Relaxed structures: Bi4PO4I

Biaxial strain was applied to Bi4PO4I in the (010) plane. Positive strain is tensile. Indices refer to the conventional cell of the ordered crystal (C2/m). The atoms and the rest of the lattice relaxed, so that the only stress is the imposed one.

Bi4PO4I (C2/m), -2% biaxial strain in the (010) plane, relaxed in PBEsol (GPAW):
{"group": "C2/m", "cell": {"a": 12.443, "b": 3.91, "c": 7.99, "beta": 105.24}, "sites": [["Bi", "4i", 0.1307, 0.5, 0.8671], ["Bi", "4i", 0.1624, 0.5, 0.3267], ["I", "2c", 0, 0, 0.5], ["O", "4i", 0.2432, 0.5, 0.6197], ["O", "4i", 0.2447, 0, 0.8785], ["P", "2a", 0, 0, 0]]}

Bi4PO4I (C2/m), -1% biaxial strain in the (010) plane, relaxed in PBEsol (GPAW):
{"group": "C2/m", "cell": {"a": 12.57, "b": 3.883, "c": 8.071, "beta": 105.24}, "sites": [["Bi", "4i", 0.1308, 0.5, 0.8696], ["Bi", "4i", 0.1633, 0.5, 0.3275], ["I", "2c", 0, 0, 0.5], ["O", "4i", 0.2425, 0.5, 0.6183], ["O", "4i", 0.2458, 0, 0.8786], ["P", "2a", 0, 0, 0]]}

Bi4PO4I (C2/m), +1% biaxial strain in the (010) plane, relaxed in PBEsol (GPAW):
{"group": "C2/m", "cell": {"a": 12.824, "b": 3.833, "c": 8.234, "beta": 105.24}, "sites": [["Bi", "4i", 0.1309, 0.5, 0.8751], ["Bi", "4i", 0.1653, 0.5, 0.3295], ["I", "2c", 0, 0, 0.5], ["O", "4i", 0.2413, 0.5, 0.6154], ["O", "4i", 0.2477, 0, 0.8786], ["P", "2a", 0, 0, 0]]}

Bi4PO4I (C2/m), +2% biaxial strain in the (010) plane, relaxed in PBEsol (GPAW):
{"group": "C2/m", "cell": {"a": 12.951, "b": 3.812, "c": 8.316, "beta": 105.24}, "sites": [["Bi", "4i", 0.131, 0.5, 0.878], ["Bi", "4i", 0.1663, 0.5, 0.3305], ["I", "2c", 0, 0, 0.5], ["O", "4i", 0.2408, 0.5, 0.6139], ["O", "4i", 0.2485, 0, 0.8784], ["P", "2a", 0, 0, 0]]}

Bi4PO4I (C2/m), +2% biaxial strain in the (010) plane, other dimensions held, relaxed in PBEsol (GPAW):
{"group": "C2/m", "cell": {"a": 12.951, "b": 3.857, "c": 8.316, "beta": 105.24}, "sites": [["Bi", "4i", 0.1312, 0.5, 0.8795], ["Bi", "4i", 0.1668, 0.5, 0.3317], ["I", "2c", 0, 0, 0.5], ["O", "4i", 0.2421, 0.5, 0.6136], ["O", "4i", 0.2478, 0, 0.8779], ["P", "2a", 0, 0, 0]]}
